Relaxed structures: Ga8P3As2Sb3

In Ga8P3As2Sb3, one Ga atom in 24 (next to 1 P and 3 Sb) was replaced by Si, Ge or Sn. All runs used one cell of 48 atoms, in which the atoms and the lattice relaxed.

Ga8P3As2Sb3 (P3m1), relaxed in r2SCAN+rVV10:
{"group": "P3m1", "cell": {"a": 4.046, "c": 26.761}, "sites": [["As", "1a", 0, 0, 0.791], ["As", "1c", "2/3", "1/3", 0.1442], ["Ga", "1a", 0, 0, 0.1138], ["Ga", "1a", 0, 0, 0.3718], ["Ga", "1a", 0, 0, 0.6239], ["Ga", "1a", 0, 0, 0.8831], ["Ga", "1c", "2/3", "1/3", 0.2352], ["Ga", "1c", "2/3", "1/3", 0.5097], ["Ga", "1c", "2/3", "1/3", 0.7613], ["Ga", "1c", "2/3", "1/3", 0.9984], ["P", "1a", 0, 0, 0.0253], ["P", "1a", 0, 0, 0.5357], ["P", "1c", "2/3", "1/3", 0.9096], ["Sb", "1a", 0, 0, 0.2741], ["Sb", "1c", "2/3", "1/3", 0.4105], ["Sb", "1c", "2/3", "1/3", 0.6626]]}

Ga8P3As2Sb3 (P3m1), relaxed in HSE06:
{"group": "P3m1", "cell": {"a": 4.068, "c": 26.893}, "sites": [["As", "1a", 0, 0, 0.2094], ["As", "1c", "2/3", "1/3", 0.8551], ["Ga", "1a", 0, 0, 0.1173], ["Ga", "1a", 0, 0, 0.376], ["Ga", "1a", 0, 0, 0.628], ["Ga", "1a", 0, 0, 0.8853], ["Ga", "1c", "2/3", "1/3", 0.0014], ["Ga", "1c", "2/3", "1/3", 0.2395], ["Ga", "1c", "2/3", "1/3", 0.4916], ["Ga", "1c", "2/3", "1/3", 0.7636], ["P", "1a", 0, 0, 0.4643], ["P", "1a", 0, 0, 0.9741], ["P", "1c", "2/3", "1/3", 0.0903], ["Sb", "1a", 0, 0, 0.7259], ["Sb", "1c", "2/3", "1/3", 0.3379], ["Sb", "1c", "2/3", "1/3", 0.5902]]}

Si substituting for Ga (next to 1 P and 3 Sb) in Ga8P3As2Sb3 (P3m1), 1 in 24, relaxed in r2SCAN:
{"group": "P31m", "cell": {"a": 7.051, "c": 26.752}, "sites": [["As", "1a", 0, 0, 0.2085], ["As", "2b", "1/3", "2/3", 0.21], ["As", "3c", 0, 0.3336, 0.8556], ["Ga", "1a", 0, 0, 0.1155], ["Ga", "1a", 0, 0, 0.6289], ["Ga", "1a", 0, 0, 0.8856], ["Ga", "2b", "1/3", "2/3", 0.1165], ["Ga", "2b", "1/3", "2/3", 0.3784], ["Ga", "2b", "1/3", "2/3", 0.6273], ["Ga", "2b", "1/3", "2/3", 0.8857], ["Ga", "3c", 0, 0.3307, 0.2375], ["Ga", "3c", 0, 0.3336, 0.0011], ["Ga", "3c", 0, 0.3344, 0.7641], ["Ga", "3c", 0, 0.3349, 0.4905], ["P", "1a", 0, 0, 0.4621], ["P", "1a", 0, 0, 0.9747], ["P", "2b", "1/3", "2/3", 0.4656], ["P", "2b", "1/3", "2/3", 0.9747], ["P", "3c", 0, 0.3337, 0.0907], ["Sb", "1a", 0, 0, 0.7267], ["Sb", "2b", "1/3", "2/3", 0.7256], ["Sb", "3c", 0, 0.3293, 0.3384], ["Sb", "3c", 0, 0.3311, 0.5897], ["Si", "1a", 0, 0, 0.3769]]}

Si substituting for Ga (next to 1 P and 3 Sb) in Ga8P3As2Sb3 (P3m1), 1 in 24, relaxed in PBEsol:
{"group": "P31m", "cell": {"a": 7.031, "c": 26.66}, "sites": [["As", "1a", 0, 0, 0.2082], ["As", "2b", "1/3", "2/3", 0.2098], ["As", "3c", 0, 0.3337, 0.856], ["Ga", "1a", 0, 0, 0.1151], ["Ga", "1a", 0, 0, 0.6293], ["Ga", "1a", 0, 0, 0.8858], ["Ga", "2b", "1/3", "2/3", 0.1162], ["Ga", "2b", "1/3", "2/3", 0.3786], ["Ga", "2b", "1/3", "2/3", 0.6271], ["Ga", "2b", "1/3", "2/3", 0.886], ["Ga", "3c", 0, 0.3307, 0.2374], ["Ga", "3c", 0, 0.3336, 0.0011], ["Ga", "3c", 0, 0.3342, 0.4902], ["Ga", "3c", 0, 0.3349, 0.7643], ["P", "1a", 0, 0, 0.4621], ["P", "1a", 0, 0, 0.975], ["P", "2b", "1/3", "2/3", 0.466], ["P", "2b", "1/3", "2/3", 0.9751], ["P", "3c", 0, 0.3337, 0.0907], ["Sb", "1a", 0, 0, 0.727], ["Sb", "2b", "1/3", "2/3", 0.7254], ["Sb", "3c", 0, 0.3298, 0.3381], ["Sb", "3c", 0, 0.3306, 0.5894], ["Si", "1a", 0, 0, 0.3767]]}

Si substituting for Ga (next to 1 P and 3 Sb) in Ga8P3As2Sb3 (P3m1), 1 in 24, relaxed in r2SCAN+rVV10:
{"group": "P31m", "cell": {"a": 7.021, "c": 26.639}, "sites": [["As", "1a", 0, 0, 0.2084], ["As", "2b", "1/3", "2/3", 0.21], ["As", "3c", 0, 0.3337, 0.8558], ["Ga", "1a", 0, 0, 0.1155], ["Ga", "1a", 0, 0, 0.629], ["Ga", "1a", 0, 0, 0.8858], ["Ga", "2b", "1/3", "2/3", 0.1165], ["Ga", "2b", "1/3", "2/3", 0.3783], ["Ga", "2b", "1/3", "2/3", 0.6272], ["Ga", "2b", "1/3", "2/3", 0.8859], ["Ga", "3c", 0, 0.3308, 0.2373], ["Ga", "3c", 0, 0.3336, 0.0014], ["Ga", "3c", 0, 0.3345, 0.7642], ["Ga", "3c", 0, 0.3347, 0.4904], ["P", "1a", 0, 0, 0.462], ["P", "1a", 0, 0, 0.9749], ["P", "2b", "1/3", "2/3", 0.4656], ["P", "2b", "1/3", "2/3", 0.9749], ["P", "3c", 0, 0.3338, 0.0909], ["Sb", "1a", 0, 0, 0.7268], ["Sb", "2b", "1/3", "2/3", 0.7255], ["Sb", "3c", 0, 0.3296, 0.338], ["Sb", "3c", 0, 0.3309, 0.5895], ["Si", "1a", 0, 0, 0.3766]]}

Si substituting for Ga (next to 1 P and 3 Sb) in Ga8P3As2Sb3 (P3m1), 1 in 24, relaxed in HSE06:
{"group": "P31m", "cell": {"a": 7.064, "c": 26.776}, "sites": [["As", "1a", 0, 0, 0.2086], ["As", "2b", "1/3", "2/3", 0.2101], ["As", "3c", 0, 0.3336, 0.8557], ["Ga", "1a", 0, 0, 0.1154], ["Ga", "1a", 0, 0, 0.6288], ["Ga", "1a", 0, 0, 0.8857], ["Ga", "2b", "1/3", "2/3", 0.1165], ["Ga", "2b", "1/3", "2/3", 0.3783], ["Ga", "2b", "1/3", "2/3", 0.6271], ["Ga", "2b", "1/3", "2/3", 0.8858], ["Ga", "3c", 0, 0.3307, 0.2377], ["Ga", "3c", 0, 0.3336, 0.0012], ["Ga", "3c", 0, 0.3344, 0.764], ["Ga", "3c", 0, 0.3347, 0.4904], ["P", "1a", 0, 0, 0.4618], ["P", "1a", 0, 0, 0.9749], ["P", "2b", "1/3", "2/3", 0.4656], ["P", "2b", "1/3", "2/3", 0.9749], ["P", "3c", 0, 0.3337, 0.0908], ["Sb", "1a", 0, 0, 0.7266], ["Sb", "2b", "1/3", "2/3", 0.7255], ["Sb", "3c", 0, 0.3285, 0.3385], ["Sb", "3c", 0, 0.3311, 0.5896], ["Si", "1a", 0, 0, 0.3767]]}

Ge substituting for Ga (next to 1 P and 3 Sb) in Ga8P3As2Sb3 (P3m1), 1 in 24, relaxed in r2SCAN:
{"group": "P31m", "cell": {"a": 7.052, "c": 26.846}, "sites": [["As", "1a", 0, 0, 0.2085], ["As", "2b", "1/3", "2/3", 0.2088], ["As", "3c", 0, 0.3335, 0.8557], ["Ga", "1a", 0, 0, 0.1156], ["Ga", "1a", 0, 0, 0.629], ["Ga", "1a", 0, 0, 0.8855], ["Ga", "2b", "1/3", "2/3", 0.1158], ["Ga", "2b", "1/3", "2/3", 0.3785], ["Ga", "2b", "1/3", "2/3", 0.6283], ["Ga", "2b", "1/3", "2/3", 0.8856], ["Ga", "3c", 0, 0.3326, 0.2371], ["Ga", "3c", 0, 0.3333, 0.0008], ["Ga", "3c", 0, 0.3338, 0.7644], ["Ga", "3c", 0, 0.3348, 0.4918], ["Ge", "1a", 0, 0, 0.376], ["P", "1a", 0, 0, 0.4649], ["P", "1a", 0, 0, 0.9743], ["P", "2b", "1/3", "2/3", 0.4659], ["P", "2b", "1/3", "2/3", 0.9743], ["P", "3c", 0, 0.3333, 0.0899], ["Sb", "1a", 0, 0, 0.7267], ["Sb", "2b", "1/3", "2/3", 0.7262], ["Sb", "3c", 0, 0.3323, 0.5905], ["Sb", "3c", 0, 0.3374, 0.337]]}

Ge substituting for Ga (next to 1 P and 3 Sb) in Ga8P3As2Sb3 (P3m1), 1 in 24, relaxed in PBEsol:
{"group": "P31m", "cell": {"a": 7.031, "c": 26.762}, "sites": [["As", "1a", 0, 0, 0.2083], ["As", "2b", "1/3", "2/3", 0.2087], ["As", "3c", 0, 0.3336, 0.856], ["Ga", "1a", 0, 0, 0.1153], ["Ga", "1a", 0, 0, 0.6293], ["Ga", "1a", 0, 0, 0.8858], ["Ga", "2b", "1/3", "2/3", 0.1156], ["Ga", "2b", "1/3", "2/3", 0.3788], ["Ga", "2b", "1/3", "2/3", 0.6281], ["Ga", "2b", "1/3", "2/3", 0.8859], ["Ga", "3c", 0, 0.3324, 0.237], ["Ga", "3c", 0, 0.3333, 0.0008], ["Ga", "3c", 0, 0.3341, 0.7647], ["Ga", "3c", 0, 0.3342, 0.4914], ["Ge", "1a", 0, 0, 0.3757], ["P", "1a", 0, 0, 0.4647], ["P", "1a", 0, 0, 0.9746], ["P", "2b", "1/3", "2/3", 0.4662], ["P", "2b", "1/3", "2/3", 0.9747], ["P", "3c", 0, 0.3333, 0.09], ["Sb", "1a", 0, 0, 0.7268], ["Sb", "2b", "1/3", "2/3", 0.726], ["Sb", "3c", 0, 0.3319, 0.5902], ["Sb", "3c", 0, 0.3382, 0.3368]]}

Ge substituting for Ga (next to 1 P and 3 Sb) in Ga8P3As2Sb3 (P3m1), 1 in 24, relaxed in r2SCAN+rVV10:
{"group": "P31m", "cell": {"a": 7.021, "c": 26.748}, "sites": [["As", "1a", 0, 0, 0.2087], ["As", "2b", "1/3", "2/3", 0.2089], ["As", "3c", 0, 0.3335, 0.8556], ["Ga", "1a", 0, 0, 0.1158], ["Ga", "1a", 0, 0, 0.629], ["Ga", "1a", 0, 0, 0.8855], ["Ga", "2b", "1/3", "2/3", 0.116], ["Ga", "2b", "1/3", "2/3", 0.3786], ["Ga", "2b", "1/3", "2/3", 0.6281], ["Ga", "2b", "1/3", "2/3", 0.8856], ["Ga", "3c", 0, 0.3326, 0.2373], ["Ga", "3c", 0, 0.3333, 0.001], ["Ga", "3c", 0, 0.3339, 0.7644], ["Ga", "3c", 0, 0.3345, 0.4915], ["Ge", "1a", 0, 0, 0.3759], ["P", "1a", 0, 0, 0.4647], ["P", "1a", 0, 0, 0.9744], ["P", "2b", "1/3", "2/3", 0.466], ["P", "2b", "1/3", "2/3", 0.9744], ["P", "3c", 0, 0.3333, 0.0901], ["Sb", "1a", 0, 0, 0.7266], ["Sb", "2b", "1/3", "2/3", 0.726], ["Sb", "3c", 0, 0.3321, 0.5903], ["Sb", "3c", 0, 0.3379, 0.337]]}

Ge substituting for Ga (next to 1 P and 3 Sb) in Ga8P3As2Sb3 (P3m1), 1 in 24, relaxed in HSE06:
{"group": "P31m", "cell": {"a": 7.067, "c": 26.854}, "sites": [["As", "1a", 0, 0, 0.2087], ["As", "2b", "1/3", "2/3", 0.2091], ["As", "3c", 0, 0.3335, 0.8557], ["Ga", "1a", 0, 0, 0.1156], ["Ga", "1a", 0, 0, 0.6289], ["Ga", "1a", 0, 0, 0.8855], ["Ga", "2b", "1/3", "2/3", 0.1159], ["Ga", "2b", "1/3", "2/3", 0.3786], ["Ga", "2b", "1/3", "2/3", 0.6279], ["Ga", "2b", "1/3", "2/3", 0.8856], ["Ga", "3c", 0, 0.3323, 0.2374], ["Ga", "3c", 0, 0.3334, 0.0009], ["Ga", "3c", 0, 0.3339, 0.7641], ["Ga", "3c", 0, 0.3348, 0.4914], ["Ge", "1a", 0, 0, 0.376], ["P", "1a", 0, 0, 0.4644], ["P", "1a", 0, 0, 0.9744], ["P", "2b", "1/3", "2/3", 0.4659], ["P", "2b", "1/3", "2/3", 0.9745], ["P", "3c", 0, 0.3334, 0.0902], ["Sb", "1a", 0, 0, 0.7266], ["Sb", "2b", "1/3", "2/3", 0.726], ["Sb", "3c", 0, 0.332, 0.5903], ["Sb", "3c", 0, 0.3366, 0.3374]]}

Sn substituting for Ga (next to 1 P and 3 Sb) in Ga8P3As2Sb3 (P3m1), 1 in 24, relaxed in r2SCAN:
{"group": "P31m", "cell": {"a": 7.074, "c": 26.928}, "sites": [["As", "1a", 0, 0, 0.2082], ["As", "2b", "1/3", "2/3", 0.2069], ["As", "3c", 0, 0.3333, 0.856], ["Ga", "1a", 0, 0, 0.1149], ["Ga", "1a", 0, 0, 0.6293], ["Ga", "1a", 0, 0, 0.8856], ["Ga", "2b", "1/3", "2/3", 0.1142], ["Ga", "2b", "1/3", "2/3", 0.3792], ["Ga", "2b", "1/3", "2/3", 0.63], ["Ga", "2b", "1/3", "2/3", 0.8857], ["Ga", "3c", 0, 0.333, 0.765], ["Ga", "3c", 0, 0.333, 0.0002], ["Ga", "3c", 0, 0.3346, 0.2349], ["Ga", "3c", 0, 0.3373, 0.4936], ["P", "1a", 0, 0, 0.4698], ["P", "1a", 0, 0, 0.974], ["P", "2b", "1/3", "2/3", 0.4664], ["P", "2b", "1/3", "2/3", 0.9741], ["P", "3c", 0, 0.333, 0.0892], ["Sb", "1a", 0, 0, 0.727], ["Sb", "2b", "1/3", "2/3", 0.7274], ["Sb", "3c", 0, 0.3342, 0.5921], ["Sb", "3c", 0, 0.3543, 0.3348], ["Sn", "1a", 0, 0, 0.3758]]}

Sn substituting for Ga (next to 1 P and 3 Sb) in Ga8P3As2Sb3 (P3m1), 1 in 24, relaxed in PBEsol:
{"group": "P31m", "cell": {"a": 7.053, "c": 26.83}, "sites": [["As", "1a", 0, 0, 0.208], ["As", "2b", "1/3", "2/3", 0.2067], ["As", "3c", 0, 0.3333, 0.8563], ["Ga", "1a", 0, 0, 0.1146], ["Ga", "1a", 0, 0, 0.6293], ["Ga", "1a", 0, 0, 0.8859], ["Ga", "2b", "1/3", "2/3", 0.1139], ["Ga", "2b", "1/3", "2/3", 0.3794], ["Ga", "2b", "1/3", "2/3", 0.6299], ["Ga", "2b", "1/3", "2/3", 0.8859], ["Ga", "3c", 0, 0.3329, 0.7652], ["Ga", "3c", 0, 0.333, 0.0002], ["Ga", "3c", 0, 0.3346, 0.2348], ["Ga", "3c", 0, 0.3369, 0.4933], ["P", "1a", 0, 0, 0.4698], ["P", "1a", 0, 0, 0.9744], ["P", "2b", "1/3", "2/3", 0.4667], ["P", "2b", "1/3", "2/3", 0.9745], ["P", "3c", 0, 0.333, 0.0893], ["Sb", "1a", 0, 0, 0.7269], ["Sb", "2b", "1/3", "2/3", 0.7274], ["Sb", "3c", 0, 0.3342, 0.5918], ["Sb", "3c", 0, 0.3555, 0.3345], ["Sn", "1a", 0, 0, 0.3755]]}

Sn substituting for Ga (next to 1 P and 3 Sb) in Ga8P3As2Sb3 (P3m1), 1 in 24, relaxed in r2SCAN+rVV10:
{"group": "P31m", "cell": {"a": 7.043, "c": 26.81}, "sites": [["As", "1a", 0, 0, 0.2082], ["As", "2b", "1/3", "2/3", 0.2069], ["As", "3c", 0, 0.3332, 0.8561], ["Ga", "1a", 0, 0, 0.115], ["Ga", "1a", 0, 0, 0.6292], ["Ga", "1a", 0, 0, 0.8858], ["Ga", "2b", "1/3", "2/3", 0.1143], ["Ga", "2b", "1/3", "2/3", 0.3791], ["Ga", "2b", "1/3", "2/3", 0.6299], ["Ga", "2b", "1/3", "2/3", 0.8858], ["Ga", "3c", 0, 0.3329, 0.7651], ["Ga", "3c", 0, 0.333, 0.0005], ["Ga", "3c", 0, 0.3346, 0.2347], ["Ga", "3c", 0, 0.3374, 0.4934], ["P", "1a", 0, 0, 0.4696], ["P", "1a", 0, 0, 0.9743], ["P", "2b", "1/3", "2/3", 0.4663], ["P", "2b", "1/3", "2/3", 0.9744], ["P", "3c", 0, 0.333, 0.0895], ["Sb", "1a", 0, 0, 0.7269], ["Sb", "2b", "1/3", "2/3", 0.7274], ["Sb", "3c", 0, 0.3343, 0.5918], ["Sb", "3c", 0, 0.3547, 0.3345], ["Sn", "1a", 0, 0, 0.3756]]}

Sn substituting for Ga (next to 1 P and 3 Sb) in Ga8P3As2Sb3 (P3m1), 1 in 24, relaxed in HSE06:
{"group": "P31m", "cell": {"a": 7.086, "c": 26.955}, "sites": [["As", "1a", 0, 0, 0.2081], ["As", "2b", "1/3", "2/3", 0.207], ["As", "3c", 0, 0.3332, 0.856], ["Ga", "1a", 0, 0, 0.1149], ["Ga", "1a", 0, 0, 0.6291], ["Ga", "1a", 0, 0, 0.8857], ["Ga", "2b", "1/3", "2/3", 0.1143], ["Ga", "2b", "1/3", "2/3", 0.3791], ["Ga", "2b", "1/3", "2/3", 0.6298], ["Ga", "2b", "1/3", "2/3", 0.8857], ["Ga", "3c", 0, 0.3329, 0.7648], ["Ga", "3c", 0, 0.3331, 0.0004], ["Ga", "3c", 0, 0.3344, 0.2351], ["Ga", "3c", 0, 0.3374, 0.4934], ["P", "1a", 0, 0, 0.4696], ["P", "1a", 0, 0, 0.9742], ["P", "2b", "1/3", "2/3", 0.4664], ["P", "2b", "1/3", "2/3", 0.9742], ["P", "3c", 0, 0.333, 0.0894], ["Sb", "1a", 0, 0, 0.7268], ["Sb", "2b", "1/3", "2/3", 0.7273], ["Sb", "3c", 0, 0.3342, 0.5919], ["Sb", "3c", 0, 0.353, 0.335], ["Sn", "1a", 0, 0, 0.376]]}
